Relaxed structures: NbRu2RhAl2

In NbRu2RhAl2, one Ru atom in 8 (8-fold site) was replaced by Ni or Au. All runs used one cell of 24 atoms, in which the atoms and the lattice relaxed.

NbRu2RhAl2 (P4mm), relaxed in r2SCAN+rVV10:
{"group": "P4mm", "cell": {"a": 3.051, "c": 9.087}, "sites": [["Al", "1a", 0, 0, 0.3479], ["Al", "1a", 0, 0, 0.6535], ["Nb", "1a", 0, 0, 0.9929], ["Rh", "1b", 0.5, 0.5, 0.1775], ["Ru", "1b", 0.5, 0.5, 0.5008], ["Ru", "1b", 0.5, 0.5, 0.8274]]}

NbRu2RhAl2 (P4mm), relaxed in HSE06:
{"group": "P4mm", "cell": {"a": 3.057, "c": 9.029}, "sites": [["Al", "1a", 0, 0, 0.3491], ["Al", "1a", 0, 0, 0.6525], ["Nb", "1a", 0, 0, 0.9928], ["Rh", "1b", 0.5, 0.5, 0.1749], ["Ru", "1b", 0.5, 0.5, 0.5002], ["Ru", "1b", 0.5, 0.5, 0.8305]]}

Ni substituting for Ru (8-fold site) in NbRu2RhAl2 (P4mm), 1 in 8, relaxed in r2SCAN:
{"group": "I4mm", "cell": {"a": 6.028, "c": 18.537}, "sites": [["Al", "8c", 0.2483, 0.2483, 0.9226], ["Al", "8c", 0.2488, 0.2488, 0.0767], ["Nb", "8c", 0.2498, 0.2498, 0.2545], ["Ni", "2a", 0, 0, 0.4992], ["Rh", "2a", 0, 0, 0.1592], ["Rh", "2a", 0, 0, 0.654], ["Rh", "4b", 0, 0.5, 0.1583], ["Ru", "2a", 0, 0, 0.3425], ["Ru", "2a", 0, 0, 0.8373], ["Ru", "2a", 0, 0, 0.9994], ["Ru", "4b", 0, 0.5, 0.3387], ["Ru", "4b", 0, 0.5, 0.4995]]}

Ni substituting for Ru (8-fold site) in NbRu2RhAl2 (P4mm), 1 in 8, relaxed in PBEsol:
{"group": "I4mm", "cell": {"a": 6.005, "c": 18.469}, "sites": [["Al", "8c", 0.2486, 0.2486, 0.9223], ["Al", "8c", 0.249, 0.249, 0.077], ["Nb", "8c", 0.2499, 0.2499, 0.2544], ["Ni", "2a", 0, 0, 0.4991], ["Rh", "2a", 0, 0, 0.1595], ["Rh", "2a", 0, 0, 0.6547], ["Rh", "4b", 0, 0.5, 0.1585], ["Ru", "2a", 0, 0, 0.3421], ["Ru", "2a", 0, 0, 0.8374], ["Ru", "2a", 0, 0, 0.9994], ["Ru", "4b", 0, 0.5, 0.3386], ["Ru", "4b", 0, 0.5, 0.4994]]}

Ni substituting for Ru (8-fold site) in NbRu2RhAl2 (P4mm), 1 in 8, relaxed in r2SCAN+rVV10:
{"group": "I4mm", "cell": {"a": 6.013, "c": 18.496}, "sites": [["Al", "8c", 0.2484, 0.2484, 0.9226], ["Al", "8c", 0.2489, 0.2489, 0.0767], ["Nb", "8c", 0.2499, 0.2499, 0.2544], ["Ni", "2a", 0, 0, 0.4992], ["Rh", "2a", 0, 0, 0.1592], ["Rh", "2a", 0, 0, 0.6542], ["Rh", "4b", 0, 0.5, 0.1583], ["Ru", "2a", 0, 0, 0.3425], ["Ru", "2a", 0, 0, 0.8375], ["Ru", "2a", 0, 0, 0.9995], ["Ru", "4b", 0, 0.5, 0.3387], ["Ru", "4b", 0, 0.5, 0.4995]]}

Ni substituting for Ru (8-fold site) in NbRu2RhAl2 (P4mm), 1 in 8, relaxed in HSE06:
{"group": "I4mm", "cell": {"a": 6.014, "c": 18.42}, "sites": [["Al", "8c", 0.2474, 0.2474, 0.9226], ["Al", "8c", 0.2481, 0.2481, 0.0768], ["Nb", "8c", 0.2497, 0.2497, 0.2549], ["Ni", "2a", 0, 0, 0.4993], ["Rh", "2a", 0, 0, 0.1594], ["Rh", "2a", 0, 0, 0.6538], ["Rh", "4b", 0, 0.5, 0.1586], ["Ru", "2a", 0, 0, 0.3422], ["Ru", "2a", 0, 0, 0.8363], ["Ru", "2a", 0, 0, 0.9994], ["Ru", "4b", 0, 0.5, 0.3379], ["Ru", "4b", 0, 0.5, 0.4995]]}

Au substituting for Ru (8-fold site) in NbRu2RhAl2 (P4mm), 1 in 8, relaxed in r2SCAN:
{"group": "I4mm", "cell": {"a": 6.032, "c": 18.825}, "sites": [["Al", "8c", 0.2404, 0.2404, 0.92], ["Al", "8c", 0.2414, 0.2414, 0.0793], ["Au", "2a", 0, 0, 0.4989], ["Nb", "8c", 0.2494, 0.2494, 0.2544], ["Rh", "2a", 0, 0, 0.1598], ["Rh", "2a", 0, 0, 0.6541], ["Rh", "4b", 0, 0.5, 0.1578], ["Ru", "2a", 0, 0, 0.3431], ["Ru", "2a", 0, 0, 0.8368], ["Ru", "2a", 0, 0, 0.9996], ["Ru", "4b", 0, 0.5, 0.339], ["Ru", "4b", 0, 0.5, 0.4996]]}

Au substituting for Ru (8-fold site) in NbRu2RhAl2 (P4mm), 1 in 8, relaxed in PBEsol:
{"group": "I4mm", "cell": {"a": 6.01, "c": 18.751}, "sites": [["Al", "8c", 0.2408, 0.2408, 0.9197], ["Al", "8c", 0.2417, 0.2417, 0.0796], ["Au", "2a", 0, 0, 0.499], ["Nb", "8c", 0.2494, 0.2494, 0.2543], ["Rh", "2a", 0, 0, 0.1601], ["Rh", "2a", 0, 0, 0.6547], ["Rh", "4b", 0, 0.5, 0.1581], ["Ru", "2a", 0, 0, 0.3429], ["Ru", "2a", 0, 0, 0.8366], ["Ru", "2a", 0, 0, 0.9995], ["Ru", "4b", 0, 0.5, 0.3388], ["Ru", "4b", 0, 0.5, 0.4995]]}

Au substituting for Ru (8-fold site) in NbRu2RhAl2 (P4mm), 1 in 8, relaxed in r2SCAN+rVV10:
{"group": "I4mm", "cell": {"a": 6.018, "c": 18.78}, "sites": [["Al", "8c", 0.2405, 0.2405, 0.92], ["Al", "8c", 0.2416, 0.2416, 0.0793], ["Au", "2a", 0, 0, 0.499], ["Nb", "8c", 0.2494, 0.2494, 0.2543], ["Rh", "2a", 0, 0, 0.1598], ["Rh", "2a", 0, 0, 0.6542], ["Rh", "4b", 0, 0.5, 0.1579], ["Ru", "2a", 0, 0, 0.3432], ["Ru", "2a", 0, 0, 0.8369], ["Ru", "2a", 0, 0, 0.9996], ["Ru", "4b", 0, 0.5, 0.3391], ["Ru", "4b", 0, 0.5, 0.4997]]}

Au substituting for Ru (8-fold site) in NbRu2RhAl2 (P4mm), 1 in 8, relaxed in HSE06:
{"group": "I4mm", "cell": {"a": 6.015, "c": 18.721}, "sites": [["Al", "8c", 0.2397, 0.2397, 0.92], ["Al", "8c", 0.241, 0.241, 0.0794], ["Au", "2a", 0, 0, 0.4987], ["Nb", "8c", 0.2495, 0.2495, 0.2548], ["Rh", "2a", 0, 0, 0.1598], ["Rh", "2a", 0, 0, 0.6538], ["Rh", "4b", 0, 0.5, 0.1581], ["Ru", "2a", 0, 0, 0.3425], ["Ru", "2a", 0, 0, 0.8364], ["Ru", "2a", 0, 0, 0.9997], ["Ru", "4b", 0, 0.5, 0.3383], ["Ru", "4b", 0, 0.5, 0.4997]]}
